Relaxed structures: Ga2TeSe

One point defect at a time was put into Ga2TeSe: Ga-on-Te antisite (site 1 of 2); Te vacancy (site 2 of 2). The perfect cell has 32 atoms. Its lattice was held, and the atoms relaxed.

A neutral Ga-on-Te antisite (site 1 of 2) in Ga2TeSe (P3m1), 32-atom cell, spin-polarized, relaxed in PBE+D3(BJ) (GPAW):
{"group": "P3m1", "cell": {"a": 7.881, "c": 16.157}, "sites": [["Ga", "1a", 0, 0, 0.4256], ["Ga", "1a", 0, 0, 0.5772], ["Ga", "1a", 0, 0, 0.8816], ["Ga", "1c", "2/3", "1/3", 0.0795], ["Ga", "1c", "2/3", "1/3", 0.927], ["Ga", "3d", 0.169, 0.3381, 0.0771], ["Ga", "3d", 0.1715, 0.3431, 0.9241], ["Ga", "3d", 0.5009, 0.0019, 0.5796], ["Ga", "3d", 0.5012, 0.0023, 0.4278], ["Se", "1a", 0, 0, 0.1444], ["Se", "1b", "1/3", "2/3", 0.6467], ["Se", "3d", 0.3297, 0.1649, 0.6489], ["Se", "3d", 0.5003, 0.0007, 0.1488], ["Te", "1b", "1/3", "2/3", 0.3466], ["Te", "3d", 0.3343, 0.1672, 0.3436], ["Te", "3d", 0.5014, 0.0029, 0.8407]]}

A neutral Te vacancy (site 2 of 2) in Ga2TeSe (P3m1), 32-atom cell, relaxed in PBE+D3(BJ) (GPAW):
{"group": "P3m1", "cell": {"a": 7.881, "c": 16.157}, "sites": [["Ga", "1a", 0, 0, 0.4226], ["Ga", "1a", 0, 0, 0.5739], ["Ga", "1c", "2/3", "1/3", 0.0849], ["Ga", "1c", "2/3", "1/3", 0.9327], ["Ga", "3d", 0.0097, 0.5049, 0.5769], ["Ga", "3d", 0.0415, 0.5207, 0.4229], ["Ga", "3d", 0.1665, 0.3329, 0.9296], ["Ga", "3d", 0.1665, 0.333, 0.0813], ["Se", "1a", 0, 0, 0.1504], ["Se", "1b", "1/3", "2/3", 0.6539], ["Se", "3d", 0.0037, 0.5018, 0.1515], ["Se", "3d", 0.3337, 0.1668, 0.6423], ["Te", "1a", 0, 0, 0.8463], ["Te", "3d", 0.3377, 0.1688, 0.3447], ["Te", "3d", 0.5011, 0.0023, 0.8478]]}
